Relaxed structures: TiTa2Mo5

In TiTa2Mo5, a fraction x of the Ta atoms was replaced by Nb. Every composition used one cell of 16 atoms with 4 of these sites, and the atoms and the lattice relaxed.

Ti2Ta3NbMo10 (Pmmm), relaxed in PBEsol (GPAW):
{"group": "Pmmm", "cell": {"a": 6.32, "b": 6.325, "c": 6.325}, "sites": [["Mo", "8A", 0.2503, 0.2497, 0.2498], ["Mo", "1d", 0.5, 0, 0.5], ["Mo", "1e", 0, 0.5, 0], ["Nb", "1b", 0.5, 0, 0], ["Ta", "1c", 0, 0, 0.5], ["Ta", "1f", 0.5, 0.5, 0], ["Ta", "1g", 0, 0.5, 0.5], ["Ti", "1a", 0, 0, 0], ["Ti", "1h", 0.5, 0.5, 0.5]]}

TiTaNbMo5 (Immm), relaxed in r2SCAN (VASP):
{"group": "Immm", "cell": {"a": 6.366, "b": 6.373, "c": 6.378}, "sites": [["Mo", "2d", 0, 0.5, 0], ["Mo", "8k", 0.25, 0.25, 0.25], ["Nb", "2b", 0, 0.5, 0.5], ["Ta", "2c", 0, 0, 0.5], ["Ti", "2a", 0, 0, 0]]}

TiTaNbMo5 (Immm), relaxed in PBEsol (GPAW):
{"group": "Immm", "cell": {"a": 6.316, "b": 6.322, "c": 6.327}, "sites": [["Mo", "2d", 0, 0.5, 0], ["Mo", "8k", 0.25, 0.25, 0.25], ["Nb", "2b", 0, 0.5, 0.5], ["Ta", "2c", 0, 0, 0.5], ["Ti", "2a", 0, 0, 0]]}

Ti2TaNb3Mo10 (Pmmm), relaxed in PBEsol (GPAW):
{"group": "Pmmm", "cell": {"a": 6.317, "b": 6.32, "c": 6.323}, "sites": [["Mo", "8A", 0.2498, 0.2497, 0.2504], ["Mo", "1d", 0.5, 0, 0.5], ["Mo", "1e", 0, 0.5, 0], ["Nb", "1b", 0.5, 0, 0], ["Nb", "1c", 0, 0, 0.5], ["Nb", "1g", 0, 0.5, 0.5], ["Ta", "1f", 0.5, 0.5, 0], ["Ti", "1a", 0, 0, 0], ["Ti", "1h", 0.5, 0.5, 0.5]]}

TiNb2Mo5 (I4/mmm), relaxed in PBEsol (GPAW):
{"group": "I4/mmm", "cell": {"a": 6.319, "c": 6.317}, "sites": [["Mo", "2b", 0, 0, 0.5], ["Mo", "8f", 0.25, 0.25, 0.25], ["Nb", "4c", 0, 0.5, 0], ["Ti", "2a", 0, 0, 0]]}
